Relaxed structures from a DFT study of Na on Te's site in TeO2 (P41212)

They can include metastable forms and reference structures, such as a clean host or a free molecule. Learned potentials proposed many of the starting structures, and made any amorphous part.

A periodic cell (NaO32Te15, charge -1), relaxed in r2SCAN:
48
Lattice="-9.6885 0 0 0 -9.6885 0 -4.8443 -4.8443 7.7035" pbc="T T T"
Te -4.726 -9.484 0.013
Na -9.728 -9.745 0.097
Te -9.508 -4.791 0.072
Te -4.686 -4.669 0.152
O -7.88 -1.289 0.442
O -3.072 -1.053 0.537
O -3.033 -5.868 0.647
O -8.076 -6.154 0.662
O -4.254 -8.234 1.362
O -8.978 -3.66 1.483
O -4.115 -3.476 1.492
O -8.997 -8.558 1.94
Te -7.404 -2.288 1.893
Te -2.478 -2.194 1.914
Te -7.568 -7.367 2.042
Te -2.553 -7.067 2.001
O -10.928 -10.263 2.406
O -6.051 -10.351 2.464
O -10.74 -5.664 2.452
O -5.869 -5.372 2.499
O -8.555 -11.397 3.301
O -3.567 -11.34 3.372
O -3.565 -6.336 3.474
O -8.297 -6.51 3.579
Te -9.751 -9.777 3.784
Te -4.974 -9.806 3.892
Te -9.711 -4.976 3.891
Te -5.032 -5.076 4.098
O -11.247 -3.533 4.087
O -6.653 -8.636 4.447
O -11.424 -8.436 4.388
O -6.478 -3.77 4.482
O -10.463 -10.923 5.243
O -3.89 -4.164 5.198
O -5.413 -10.982 5.285
O -10.387 -5.978 5.336
O -5.509 -6.29 5.399
Te -11.934 -12.211 5.524
Te -7.033 -12.247 5.893
Te -7.18 -7.505 5.876
Te -11.957 -7.399 5.87
O -8.457 -4.071 6.306
O -13.162 -9.06 6.413
O -8.407 -9.085 6.396
O -11.083 -13.06 6.994
O -10.744 -7.934 7.219
O -6.038 -12.721 7.343
O -6.019 -8.014 7.264

A periodic cell (NaO64Te31, charge -1), relaxed in r2SCAN:
96
Lattice="0 9.6885 -7.7035 9.6885 0 -7.7035 -9.6885 0 -7.7035" pbc="T T T"
O -1.236 9.03 -20.741
O 1.175 7.971 -19.86
Te -0.033 9.559 -19.391
Te 4.662 9.55 -19.28
O -1.678 5.971 -18.758
O -0.665 8.406 -17.942
O 4.144 8.409 -17.881
Te -2.161 7.194 -17.383
Te 2.546 7.078 -17.303
O -3.468 5.484 -16.801
O 1.303 5.479 -16.757
O -1.177 1.78 -15.872
O -1.089 6.701 -15.924
O 3.658 6.625 -15.847
Te -4.615 4.973 -15.44
Te 0.14 4.986 -15.343
Te 4.926 4.96 -15.301
Na 9.591 9.585 -15.335
O -7.884 8.369 -15.037
O 1.549 3.593 -14.852
O -3.039 3.731 -14.85
O 6.665 8.547 -14.922
O -3.049 8.644 -14.844
O 1.758 8.58 -14.843
O -4.119 6.151 -14.005
O 5.553 6.181 -14.028
O 0.697 6.133 -13.942
O 0.651 1.196 -13.561
Te -7.383 7.382 -13.58
Te 2.075 2.397 -13.46
Te -2.502 2.538 -13.494
Te -2.597 7.4 -13.518
Te 7.203 7.411 -13.517
Te 2.291 7.487 -13.429
O 3.692 4.333 -13.062
O -1.159 4.112 -12.959
O -6.037 4.165 -12.999
O -6.094 9.005 -13.026
O 3.709 8.969 -13.04
O -1.103 9.044 -12.914
O -3.635 3.104 -12.072
O 5.999 3.101 -12.077
O 6.085 7.902 -12.073
O -3.645 7.981 -12.07
O 1.24 8.188 -11.964
O 1.314 3.28 -11.931
Te -4.962 4.67 -11.554
Te 4.701 4.786 -11.586
Te 4.827 9.536 -11.618
Te -0.093 4.712 -11.527
O -6.361 1.295 -11.341
Te -0.208 9.428 -11.328
O 3.058 1.146 -11.072
O -1.716 1.204 -11.077
O -6.576 5.942 -10.985
O -1.852 5.907 -11.033
O 3.098 6.059 -11.027
O 4.142 3.607 -10.195
O 9.09 3.554 -10.151
O 4.175 8.517 -10.182
O -5.567 3.534 -10.149
O -0.618 3.588 -10.1
O -0.724 8.261 -10.004
Te -7.138 2.253 -9.928
Te -2.246 2.303 -9.667
Te 2.604 2.326 -9.659
Te 7.508 2.281 -9.592
Te -2.419 6.981 -9.6
Te 2.578 7.162 -9.565
O 6.153 0.643 -9.198
O -3.604 0.724 -9.169
O -3.706 5.44 -9.12
O 1.269 5.583 -9.073
O 1.297 0.714 -9.048
O -6.276 1.442 -8.454
O 3.774 1.756 -8.292
O 3.796 6.583 -8.258
O -1.17 1.756 -8.202
O -1.288 6.449 -8.181
Te -4.749 0.148 -7.789
Te 5.048 0.143 -7.767
Te 0.15 0.201 -7.669
Te 0.146 4.948 -7.69
O 1.794 3.705 -7.219
O -3.095 3.767 -7.164
O 5.571 1.288 -6.359
O -4.301 1.395 -6.444
O 0.642 6.065 -6.262
O 0.686 1.316 -6.23
Te -2.628 2.547 -5.801
Te 2.346 2.542 -5.84
O -1.206 4.075 -5.267
O 1.313 3.111 -4.365
Te -0.121 4.697 -3.864
O -1.596 1.104 -3.351
O 0.983 0.637 -2.539

A periodic cell (NaO32Te15, charge -1), relaxed in r2SCAN:
48
Lattice="-9.6885 0 0 0 -9.6885 0 -4.8443 -4.8443 7.7035" pbc="T T T"
Te -9.545 -4.727 0.034
Te -4.593 -4.748 0.027
Na -9.777 -0.226 0.217
O -7.84 -1.315 0.349
O -2.994 -6.053 0.533
O -3.043 -1.143 0.521
O -8.222 -6.193 0.614
O -4.18 -8.394 1.435
O -4.077 -3.58 1.413
O -8.954 -3.641 1.454
Te -7.339 -2.306 1.806
Te -2.516 -2.245 1.942
O -9.082 -8.517 2.034
Te -2.525 -7.162 1.99
Te -7.604 -7.266 2.062
O -6.047 -10.288 2.336
O -10.887 -10.339 2.373
O -6.045 -5.509 2.41
O -10.893 -5.577 2.483
O -8.435 -11.373 3.243
O -3.644 -11.341 3.331
O -3.627 -6.598 3.376
O -8.422 -6.378 3.547
Te -9.702 -9.757 3.714
Te -4.98 -9.731 3.762
Te -9.861 -4.948 3.929
Te -5.027 -4.947 3.864
O -11.398 -8.513 4.338
O -6.63 -8.496 4.335
O -6.653 -3.652 4.259
O -11.681 -3.797 4.459
O -10.373 -11.103 5.133
O -5.559 -10.885 5.134
O -5.573 -6.118 5.247
O -10.359 -6.065 5.355
Te -7.064 -12.177 5.66
Te -11.928 -12.113 5.724
Te -11.952 -7.459 5.818
Te -7.093 -7.368 5.798
O -4.516 -13.362 6.107
O -13.175 -9.107 6.36
O -8.277 -9.081 6.351
O -8.356 -4.066 6.366
O -5.657 -12.854 6.864
O -10.745 -8.044 7.141
O -10.978 -12.904 7.174
O -5.906 -7.871 7.183
Te -9.547 -14.348 7.7

A periodic cell (NaO32Te15, charge -1), relaxed in r2SCAN:
48
Lattice="-9.6885 0 0 0 -9.6885 0 -4.8443 -4.8443 7.7035" pbc="T T T"
Na -9.624 -9.627 0.001
Te -9.527 -4.786 0.019
Te -4.688 -4.684 0.009
O -7.872 -1.274 0.403
O -3.141 -1.131 0.5
O -3.088 -5.901 0.578
O -8.216 -6.238 0.696
O -4.271 -8.299 1.34
O -8.958 -3.664 1.424
O -4.193 -3.54 1.426
Te -2.567 -7.11 1.924
Te -7.409 -2.281 1.858
Te -2.544 -2.249 1.886
Te -7.521 -7.255 2.139
O -8.842 -8.691 2.203
O -10.993 -10.295 2.315
O -6.083 -10.351 2.444
O -10.785 -5.642 2.394
O -6.053 -5.794 2.582
O -8.6 -11.413 3.253
O -3.636 -11.418 3.358
O -3.564 -6.483 3.416
O -8.412 -6.512 3.632
Te -9.832 -9.832 3.719
Te -4.978 -9.818 3.852
Te -9.799 -4.956 3.852
Te -4.996 -5.003 4.005
O -11.354 -3.565 4.069
O -6.585 -8.483 4.35
O -11.352 -8.41 4.296
O -6.56 -3.759 4.449
O -10.632 -10.91 5.134
O -5.51 -10.928 5.257
O -10.485 -5.942 5.31
O -5.458 -6.162 5.403
O -3.862 -4.007 5.445
Te -12.093 -12.35 5.555
Te -7.122 -12.254 5.845
Te -11.96 -7.41 5.788
Te -7.107 -7.399 5.827
O -8.387 -9.043 6.296
O -8.506 -4.11 6.28
O -13.151 -9.114 6.364
O -11.091 -13.07 7
O -10.746 -7.934 7.133
O -5.984 -7.99 7.211
O -6.112 -12.717 7.298
Te -9.629 -14.368 7.686

A periodic cell (NaO32Te15, charge +1), relaxed in r2SCAN:
48
Lattice="-9.6885 0 0 0 -9.6885 0 -4.8443 -4.8443 7.7035" pbc="T T T"
Te -9.529 -4.671 0.051
Na -0.281 -0.427 0.057
O -7.874 -1.283 0.299
O -2.978 -6.055 0.473
O -3.189 -1.269 0.466
O -8.217 -6.19 0.693
O -4.141 -8.397 1.427
O -4.144 -3.727 1.384
O -8.969 -3.588 1.486
Te -7.386 -2.202 1.807
Te -2.671 -2.388 1.895
Te -2.527 -7.141 1.954
Te -7.414 -7.057 2.163
O -11.066 -10.409 2.267
O -6.114 -10.226 2.319
O -6.044 -5.622 2.421
O -9.065 -8.67 2.537
O -10.909 -5.545 2.503
O -3.802 -11.457 3.268
O -8.533 -11.273 3.269
O -3.636 -6.621 3.364
Te -9.912 -9.895 3.626
O -8.381 -6.247 3.568
Te -4.969 -9.754 3.726
Te -4.96 -4.976 3.88
Te -9.886 -4.902 3.934
O -6.569 -3.646 4.245
O -6.521 -8.386 4.282
O -11.161 -8.528 4.368
O -11.744 -3.744 4.496
O -10.302 -10.958 5.126
O -5.552 -10.836 5.153
O -5.529 -6.071 5.286
O -10.353 -6.028 5.371
Te -6.984 -12.211 5.669
Te -12.108 -12.15 5.81
Te -7.095 -7.374 5.775
Te -11.862 -7.458 5.852
O -4.329 -13.341 6.066
O -8.317 -9.097 6.196
O -13.096 -9.082 6.425
O -8.272 -4.089 6.395
O -5.481 -12.851 6.842
O -10.994 -12.819 7.155
O -10.665 -7.981 7.191
O -5.937 -7.881 7.186
Te -9.449 -9.648 7.597
Te -9.518 -14.356 7.688

A periodic cell (NaO32Te15, atomic moments summing to 0.8 μB), relaxed in r2SCAN:
48
Lattice="-9.6885 0 0 0 -9.6885 0 -4.8443 -4.8443 7.7035" pbc="T T T"
Te -9.483 -4.751 0.032
O -7.869 -1.233 0.348
O -3.052 -5.872 0.491
O -3.236 -1.182 0.462
O -8.198 -6.232 0.773
O -4.251 -8.25 1.28
O -8.951 -3.604 1.432
O -4.241 -3.612 1.381
Te -2.566 -7.078 1.849
Te -2.663 -2.329 1.838
Te -7.423 -2.199 1.833
Te -7.406 -7.151 2.226
O -1.454 -10.326 2.281
O -6.132 -10.278 2.416
O -10.779 -5.611 2.373
O -9.035 -8.724 2.516
O -6.043 -5.688 2.526
O -8.615 -11.29 3.249
O -3.775 -11.5 3.293
O -3.563 -6.453 3.361
Te -9.957 -9.878 3.619
O -8.36 -6.42 3.677
Te -4.988 -9.827 3.827
Te -9.819 -4.904 3.84
Te -4.965 -4.988 4.005
O -11.385 -3.499 4.057
O -6.542 -8.452 4.346
O -11.164 -8.406 4.277
O -6.486 -3.716 4.418
O -10.363 -10.807 5.162
O -5.509 -10.905 5.266
O -10.505 -5.894 5.3
O -5.451 -6.145 5.376
Te -12.2 -12.376 5.556
O -3.81 -4.155 5.571
Te -7.098 -12.25 5.841
Te -11.906 -7.418 5.781
Te -7.103 -7.395 5.825
O -8.403 -9.032 6.193
O -8.49 -4.108 6.248
O -13.065 -9.1 6.395
O -11.095 -12.986 6.962
O -10.7 -7.887 7.128
O -5.969 -8.001 7.195
O -6.097 -12.709 7.301
Te -9.641 -14.336 7.644
Te -9.54 -9.556 7.611
Na -4.886 -4.883 7.655

A periodic cell (NaO32Te15, atomic moments summing to 0.9 μB), relaxed in r2SCAN:
48
Lattice="-9.6885 0 0 0 -9.6885 0 -4.8443 -4.8443 7.7035" pbc="T T T"
Te -9.495 -4.753 0.035
O -7.896 -1.231 0.385
O -3.049 -5.881 0.517
O -3.208 -1.197 0.473
O -8.183 -6.231 0.75
O -4.255 -8.271 1.284
O -4.265 -3.611 1.387
O -8.951 -3.629 1.451
Te -2.664 -2.364 1.849
Te -7.426 -2.211 1.848
Te -2.553 -7.082 1.871
Te -7.371 -7.119 2.207
O -11.126 -10.38 2.298
O -6.13 -10.292 2.436
O -10.788 -5.625 2.387
O -6.034 -5.679 2.494
O -9.015 -8.744 2.563
O -3.768 -11.518 3.306
O -8.621 -11.345 3.281
O -3.562 -6.461 3.376
Te -9.942 -9.906 3.639
O -8.343 -6.397 3.651
Te -4.986 -9.844 3.846
Te -9.813 -4.915 3.847
Te -4.958 -4.978 4.013
O -11.371 -3.501 4.093
O -11.207 -8.446 4.276
O -6.518 -8.469 4.369
O -6.486 -3.724 4.419
O -10.331 -10.796 5.206
O -5.499 -10.932 5.281
O -10.498 -5.936 5.285
O -5.467 -6.143 5.362
Te -12.206 -12.396 5.588
O -3.814 -4.174 5.576
Te -11.907 -7.433 5.765
Te -7.106 -7.418 5.834
Te -7.088 -12.267 5.857
O -8.359 -9.049 6.237
O -8.499 -4.119 6.249
O -13.081 -9.116 6.399
O -11.114 -13.029 6.987
O -10.69 -7.912 7.105
O -5.948 -7.965 7.211
O -6.09 -12.749 7.31
Te -9.541 -9.569 7.621
Te -9.635 -14.36 7.658
Na -5.001 -5.024 7.665

A periodic cell (NaO32Te15, charge +1), relaxed in HSE06:
48
Lattice="-9.6885 0 0 0 -9.6885 0 -4.8443 -4.8443 7.7035" pbc="T T T"
Te -4.72 -4.719 0.001
Na -0.078 -0.076 0.004
Te -9.45 -4.781 0.073
O -7.883 -1.243 0.376
O -3.05 -5.841 0.517
O -3.297 -1.183 0.462
O -8.168 -6.269 0.867
O -4.266 -8.194 1.257
O -8.944 -3.617 1.455
O -4.246 -3.623 1.462
Te -2.689 -2.31 1.82
Te -2.606 -7.029 1.869
Te -7.454 -2.186 1.863
O -1.439 -10.299 2.232
Te -7.464 -7.246 2.285
O -6.115 -10.311 2.433
O -10.749 -5.679 2.392
O -9.044 -8.69 2.497
O -5.969 -5.649 2.598
O -3.701 -11.429 3.307
O -8.641 -11.228 3.281
O -3.555 -6.261 3.396
Te -9.994 -9.862 3.591
O -8.323 -6.456 3.732
Te -5.005 -9.849 3.853
Te -9.805 -4.96 3.853
O -11.301 -3.48 3.973
Te -5.018 -5.15 4.115
O -11.107 -8.4 4.309
O -6.585 -8.545 4.398
O -6.383 -3.797 4.425
O -10.493 -10.814 5.108
O -3.846 -4.2 5.21
O -5.467 -10.96 5.272
O -10.523 -5.906 5.313
Te -12.091 -12.309 5.42
O -5.454 -6.285 5.474
Te -7.03 -12.298 5.843
Te -11.874 -7.449 5.835
Te -7.155 -7.533 5.884
O -8.469 -9.09 6.242
O -8.463 -4.099 6.249
O -13.04 -9.109 6.448
O -11.114 -13.013 6.838
O -6.029 -8.142 7.243
O -10.686 -7.894 7.187
O -6.089 -12.726 7.331
Te -9.625 -14.293 7.632

A periodic cell (NaO32Te15, net moment 1 μB), relaxed in HSE06:
48
Lattice="-9.6885 0 0 0 -9.6885 0 -4.8443 -4.8443 7.7035" pbc="T T T"
Te -9.495 -4.785 0.05
Na -0.151 -0.125 0.041
Te -4.712 -4.687 0.083
O -7.909 -1.256 0.403
O -3.146 -1.098 0.487
O -3.08 -5.848 0.603
O -8.192 -6.276 0.741
O -4.265 -8.234 1.303
O -4.19 -3.508 1.448
O -8.952 -3.659 1.451
Te -2.61 -7.047 1.943
Te -7.432 -2.237 1.851
Te -2.598 -2.245 1.858
Te -7.573 -7.354 2.142
O -9.026 -8.652 2.161
O -10.999 -10.308 2.334
O -6.09 -10.351 2.43
O -10.783 -5.666 2.43
O -5.924 -5.475 2.513
O -8.58 -11.303 3.274
O -3.628 -11.348 3.321
O -3.601 -6.357 3.432
O -8.346 -6.518 3.624
Te -9.846 -9.807 3.678
Te -5.01 -9.84 3.859
Te -9.776 -4.981 3.861
O -11.239 -3.498 4.049
Te -5.065 -5.122 4.079
O -11.282 -8.411 4.33
O -6.66 -8.617 4.405
O -6.478 -3.794 4.443
O -3.894 -4.183 5.095
O -10.526 -10.871 5.179
O -5.455 -10.98 5.257
O -10.484 -5.946 5.313
O -5.531 -6.294 5.409
Te -11.953 -12.223 5.479
Te -7.046 -12.281 5.85
Te -11.913 -7.418 5.831
Te -7.182 -7.537 5.858
O -8.457 -9.1 6.32
O -8.48 -4.091 6.255
O -13.112 -9.097 6.424
O -11.074 -13.016 6.934
O -6.038 -8.076 7.234
O -10.729 -7.909 7.183
O -6.085 -12.742 7.312
Te -9.593 -14.311 7.664

A periodic cell (NaO32Te15, charge -1), relaxed in HSE06:
48
Lattice="-9.6885 0 0 0 -9.6885 0 -4.8443 -4.8443 7.7035" pbc="T T T"
Te -9.513 -4.79 0.047
Te -4.696 -4.645 0.136
O -7.896 -1.295 0.416
O -3.097 -1.029 0.509
O -8.1 -6.156 0.636
O -3.078 -5.863 0.64
O -4.271 -8.239 1.341
O -8.978 -3.664 1.447
O -4.111 -3.434 1.426
O -8.99 -8.56 1.893
Te -7.435 -2.281 1.862
Te -2.51 -2.16 1.88
Te -7.597 -7.354 2.014
Te -2.587 -7.054 1.979
O -6.076 -10.369 2.446
O -10.953 -10.256 2.392
O -10.768 -5.67 2.433
O -5.849 -5.323 2.476
O -8.585 -11.377 3.255
O -3.581 -11.315 3.335
O -3.593 -6.337 3.445
O -8.33 -6.508 3.537
Te -9.761 -9.779 3.734
Te -5.012 -9.833 3.867
Te -9.744 -5 3.866
Te -5.055 -5.099 4.089
O -11.245 -3.524 4.08
O -6.677 -8.657 4.424
O -11.436 -8.438 4.37
O -6.499 -3.803 4.492
O -10.46 -10.914 5.207
O -3.903 -4.198 5.159
O -5.441 -10.999 5.255
O -10.424 -5.985 5.3
O -5.542 -6.328 5.357
Te -11.895 -12.186 5.496
Te -11.967 -7.415 5.837
Te -7.051 -12.261 5.86
Te -7.2 -7.544 5.854
O -8.493 -4.055 6.28
O -13.191 -9.058 6.388
O -8.44 -9.092 6.363
O -11.075 -13.02 6.974
O -6.055 -8.048 7.236
O -10.775 -7.949 7.187
O -6.097 -12.71 7.328
Te -9.58 -14.311 7.694
Na -14.502 -4.835 7.661

A periodic cell (NaO32Te15, charge -3), relaxed in HSE06:
48
Lattice="-9.6885 0 0 0 -9.6885 0 -4.8443 -4.8443 7.7035" pbc="T T T"
Na -9.679 -9.667 0.017
Te -9.522 -4.749 0.025
Te -4.663 -4.66 0.006
O -7.887 -1.311 0.435
O -3.033 -1.079 0.525
O -8.122 -6.097 0.557
O -3.099 -5.943 0.562
O -4.191 -8.361 1.347
O -8.97 -3.653 1.439
O -4.12 -3.492 1.358
O -9.027 -8.436 1.77
Te -2.544 -7.142 1.895
Te -7.405 -2.298 1.871
Te -2.509 -2.198 1.922
Te -7.623 -7.289 1.982
O -6.096 -10.333 2.45
O -10.82 -5.604 2.409
O -6.028 -5.429 2.409
O -10.972 -10.349 2.492
O -8.545 -11.429 3.263
O -3.692 -11.41 3.305
O -3.604 -6.566 3.317
O -8.408 -6.482 3.514
Te -4.989 -4.934 3.837
Te -9.772 -9.842 3.871
Te -4.985 -9.831 3.855
Te -9.808 -4.964 3.856
O -11.351 -3.596 4.197
O -6.578 -8.555 4.404
O -11.413 -8.469 4.389
O -6.584 -3.721 4.446
O -5.486 -10.956 5.248
O -5.497 -6.154 5.198
O -10.274 -10.899 5.283
O -10.439 -5.998 5.29
Te -12.148 -12.47 5.722
Te -7.146 -12.253 5.823
Te -11.989 -7.398 5.801
Te -7.046 -7.356 5.777
O -13.315 -4.169 5.944
O -13.226 -9.032 6.345
O -8.358 -8.955 6.342
O -8.511 -4.123 6.259
O -10.961 -12.982 7.146
O -10.812 -7.953 7.152
O -5.938 -7.885 7.183
O -6.176 -12.728 7.274
Te -9.595 -14.364 7.683

A periodic cell (NaO32Te15, charge -2, net moment 1 μB), relaxed in HSE06:
48
Lattice="-9.6885 0 0 0 -9.6885 0 -4.8443 -4.8443 7.7035" pbc="T T T"
Te -9.517 -4.769 0.036
Te -4.672 -4.643 0.064
O -7.905 -1.305 0.427
O -3.067 -1.027 0.516
O -8.11 -6.114 0.583
O -3.084 -5.878 0.623
O -4.273 -8.266 1.314
O -8.973 -3.665 1.448
O -4.133 -3.44 1.38
O -8.968 -8.503 1.825
Te -2.561 -7.096 1.941
Te -7.425 -2.293 1.862
Te -2.514 -2.178 1.887
Te -7.6 -7.305 1.987
O -10.949 -10.319 2.42
O -6.09 -10.344 2.449
O -10.763 -5.67 2.392
O -5.924 -5.424 2.503
O -8.556 -11.439 3.277
O -3.642 -11.378 3.316
O -3.545 -6.461 3.419
O -8.366 -6.478 3.523
Te -9.801 -9.879 3.841
Te -9.774 -4.999 3.846
Te -4.997 -9.816 3.854
Te -4.958 -4.954 4.018
O -11.376 -3.612 4.085
O -6.594 -8.564 4.402
O -11.421 -8.491 4.39
O -6.504 -3.72 4.504
O -10.431 -11.007 5.202
O -5.468 -10.944 5.257
O -5.499 -6.181 5.311
O -10.426 -6.006 5.281
Te -12.108 -12.383 5.553
O -3.79 -4.178 5.592
Te -11.981 -7.421 5.812
Te -7.098 -7.417 5.806
Te -7.097 -12.227 5.863
O -8.393 -9.008 6.346
O -8.527 -4.051 6.266
O -13.218 -9.038 6.361
O -11.138 -13.101 7.013
O -10.799 -7.957 7.167
O -5.987 -7.935 7.209
O -6.132 -12.689 7.322
Na -14.518 -14.514 7.684
Te -9.596 -14.34 7.682

A periodic cell (NaO32Te15, charge +1), relaxed in DD-RSH-CAM:
48
Lattice="-9.6885 0 0 0 -9.6885 0 -4.8443 -4.8443 7.7035" pbc="T T T"
Te -4.691 -4.69 0
Na -0.044 -0.042 0.004
Te -9.422 -4.77 0.062
O -7.902 -1.249 0.395
O -3.328 -1.131 0.487
O -3.062 -5.808 0.572
O -8.175 -6.253 0.917
O -4.271 -8.159 1.231
O -8.937 -3.623 1.433
O -4.231 -3.572 1.417
Te -2.719 -2.268 1.808
Te -2.625 -7.003 1.889
Te -7.491 -2.179 1.87
O -1.468 -10.277 2.238
Te -7.475 -7.218 2.311
O -10.766 -5.706 2.423
O -6.16 -10.334 2.469
O -9.039 -8.675 2.545
O -5.98 -5.651 2.643
O -8.696 -11.222 3.222
O -3.72 -11.414 3.277
O -3.576 -6.251 3.38
Te -10.009 -9.858 3.569
O -8.332 -6.441 3.741
Te -5.037 -9.881 3.853
Te -9.824 -4.979 3.852
O -11.286 -3.488 3.965
Te -5.014 -5.164 4.137
O -11.097 -8.421 4.324
O -6.57 -8.564 4.428
O -6.378 -3.852 4.484
O -10.496 -10.824 5.062
O -5.49 -11.004 5.236
O -3.831 -4.195 5.161
O -10.55 -5.922 5.282
Te -12.064 -12.32 5.395
O -5.432 -6.313 5.467
Te -7.024 -12.335 5.836
Te -11.848 -7.469 5.815
Te -7.113 -7.563 5.897
O -8.418 -9.075 6.286
O -8.468 -4.092 6.272
O -13.004 -9.115 6.474
O -11.098 -13.02 6.788
O -10.654 -7.906 7.133
O -5.977 -8.173 7.218
O -6.095 -12.745 7.311
Te -9.615 -14.266 7.643

A periodic cell (NaO32Te15, net moment 1 μB), relaxed in DD-RSH-CAM:
48
Lattice="-9.6885 0 0 0 -9.6885 0 -4.8443 -4.8443 7.7035" pbc="T T T"
Te -9.473 -4.77 0.046
Te -4.682 -4.658 0.091
Na -0.111 -0.074 0.058
O -7.92 -1.257 0.414
O -3.173 -1.054 0.516
O -3.092 -5.816 0.653
O -8.225 -6.273 0.786
O -4.261 -8.206 1.278
O -8.944 -3.655 1.428
O -4.165 -3.458 1.405
Te -7.47 -2.221 1.858
Te -2.624 -2.2 1.855
Te -2.63 -7.032 1.951
O -9.051 -8.635 2.18
Te -7.615 -7.349 2.155
O -11.031 -10.279 2.347
O -6.133 -10.367 2.459
O -10.799 -5.689 2.46
O -5.903 -5.449 2.528
O -8.632 -11.277 3.224
O -3.649 -11.332 3.299
O -3.62 -6.375 3.417
O -8.36 -6.514 3.624
Te -9.868 -9.802 3.66
Te -5.043 -9.871 3.858
Te -9.802 -5.002 3.866
Te -5.053 -5.14 4.091
O -11.225 -3.518 4.058
O -11.251 -8.429 4.349
O -6.654 -8.641 4.429
O -6.466 -3.853 4.5
O -10.535 -10.886 5.125
O -3.874 -4.2 5.055
O -5.478 -11.02 5.224
O -10.503 -5.962 5.293
O -5.525 -6.333 5.379
Te -11.915 -12.23 5.463
Te -7.032 -12.321 5.841
Te -11.887 -7.44 5.828
Te -7.152 -7.564 5.864
O -8.468 -4.093 6.279
O -8.424 -9.084 6.356
O -13.077 -9.102 6.453
O -11.027 -12.994 6.894
O -6.001 -8.102 7.206
O -10.706 -7.919 7.152
O -6.086 -12.75 7.297
Te -9.576 -14.285 7.669

A periodic cell (NaO32Te15, charge -1), relaxed in DD-RSH-CAM:
48
Lattice="-9.6885 0 0 0 -9.6885 0 -4.8443 -4.8443 7.7035" pbc="T T T"
Te -9.496 -4.772 0.048
Te -4.675 -4.621 0.142
O -7.908 -1.302 0.428
O -3.104 -0.975 0.54
O -8.122 -6.136 0.665
O -3.086 -5.823 0.692
O -4.265 -8.21 1.316
O -8.98 -3.656 1.433
O -4.088 -3.378 1.369
O -8.987 -8.543 1.875
Te -7.476 -2.272 1.87
Te -2.534 -2.119 1.877
Te -7.625 -7.337 2.007
Te -2.604 -7.027 1.992
O -10.985 -10.241 2.42
O -6.115 -10.395 2.475
O -10.786 -5.686 2.463
O -5.803 -5.275 2.485
O -8.638 -11.355 3.213
O -3.605 -11.307 3.31
O -3.603 -6.348 3.441
O -8.348 -6.498 3.513
Te -9.789 -9.787 3.735
Te -5.041 -9.865 3.866
Te -9.761 -5.026 3.871
Te -5.038 -5.114 4.103
O -11.232 -3.547 4.1
O -6.674 -8.691 4.445
O -11.428 -8.461 4.401
O -6.481 -3.86 4.547
O -3.896 -4.221 5.143
O -5.458 -11.037 5.224
O -10.47 -10.929 5.164
O -5.554 -6.371 5.307
O -10.436 -6.012 5.277
Te -11.863 -12.203 5.488
Te -11.949 -7.437 5.843
Te -7.038 -12.296 5.853
Te -7.178 -7.581 5.85
O -8.477 -4.055 6.3
O -13.169 -9.052 6.421
O -8.419 -9.086 6.389
O -11.032 -13.001 6.946
O -6.031 -8.061 7.209
O -10.755 -7.961 7.162
O -6.094 -12.716 7.313
Na -14.462 -14.48 7.671
Te -9.554 -14.284 7.701

A periodic cell (NaO32Te15, charge -3), relaxed in DD-RSH-CAM:
48
Lattice="-9.6885 0 0 0 -9.6885 0 -4.8443 -4.8443 7.7035" pbc="T T T"
Na -9.635 -9.622 0.017
Te -9.498 -4.728 0.026
Te -4.639 -4.636 0.005
O -7.894 -1.309 0.457
O -8.132 -6.061 0.595
O -3.105 -5.919 0.588
O -3.045 -1.059 0.553
O -4.179 -8.335 1.316
O -4.108 -3.472 1.335
O -8.97 -3.634 1.42
O -9.037 -8.407 1.754
Te -2.564 -7.116 1.897
Te -7.433 -2.286 1.881
Te -2.533 -2.175 1.925
Te -7.658 -7.265 1.981
O -10.846 -5.609 2.434
O -6.032 -5.433 2.439
O -10.998 -10.36 2.518
O -6.124 -10.353 2.478
O -8.578 -11.411 3.236
O -3.713 -11.397 3.28
O -3.621 -6.559 3.298
O -8.434 -6.471 3.491
Te -5.001 -4.954 3.848
Te -9.792 -9.854 3.86
Te -5.01 -9.856 3.854
Te -9.832 -4.987 3.856
O -11.341 -3.621 4.222
O -6.563 -8.576 4.43
O -11.405 -8.486 4.408
O -6.565 -3.754 4.475
O -5.505 -10.985 5.22
O -5.509 -6.18 5.171
O -10.279 -10.903 5.253
O -10.446 -6.023 5.265
Te -12.125 -12.504 5.724
Te -7.136 -12.281 5.813
Te -11.962 -7.419 5.799
Te -7.024 -7.38 5.775
O -13.286 -4.179 5.961
O -8.493 -4.123 6.278
O -13.198 -9.02 6.376
O -8.337 -8.946 6.365
O -10.925 -12.992 7.11
O -10.787 -7.957 7.127
O -5.917 -7.896 7.154
O -6.174 -12.734 7.252
Te -9.573 -14.341 7.682

A periodic cell (NaO32Te15, charge -2, net moment 1 μB), relaxed in DD-RSH-CAM:
48
Lattice="-9.6885 0 0 0 -9.6885 0 -4.8443 -4.8443 7.7035" pbc="T T T"
Te -9.493 -4.751 0.036
Te -4.648 -4.619 0.064
O -7.912 -1.31 0.452
O -3.087 -0.996 0.545
O -8.117 -6.077 0.622
O -3.09 -5.85 0.654
O -4.266 -8.238 1.286
O -4.122 -3.409 1.344
O -8.973 -3.651 1.429
O -8.979 -8.469 1.811
Te -2.58 -7.064 1.948
Te -7.452 -2.289 1.876
Te -2.537 -2.153 1.882
Te -7.628 -7.286 1.99
O -10.789 -5.675 2.418
O -6.123 -10.365 2.483
O -10.985 -10.323 2.45
O -5.906 -5.404 2.534
O -8.598 -11.424 3.246
O -3.667 -11.369 3.284
O -3.554 -6.456 3.41
O -8.394 -6.467 3.496
Te -9.83 -9.902 3.839
Te -9.794 -5.021 3.847
Te -5.02 -9.839 3.853
Te -4.943 -4.963 4.028
O -11.377 -3.637 4.092
O -6.578 -8.583 4.432
O -11.416 -8.517 4.418
O -6.471 -3.754 4.543
O -10.451 -11.026 5.17
O -5.482 -10.974 5.228
O -10.434 -6.038 5.249
O -5.495 -6.202 5.28
Te -12.093 -12.429 5.541
O -3.772 -4.202 5.587
Te -11.959 -7.444 5.812
Te -7.068 -7.435 5.808
Te -7.083 -12.253 5.853
O -8.507 -4.049 6.286
O -13.193 -9.028 6.392
O -8.368 -8.991 6.369
O -11.108 -13.111 6.973
O -10.777 -7.967 7.141
O -5.965 -7.948 7.182
O -6.132 -12.692 7.302
Na -14.476 -14.472 7.693
Te -9.576 -14.308 7.681
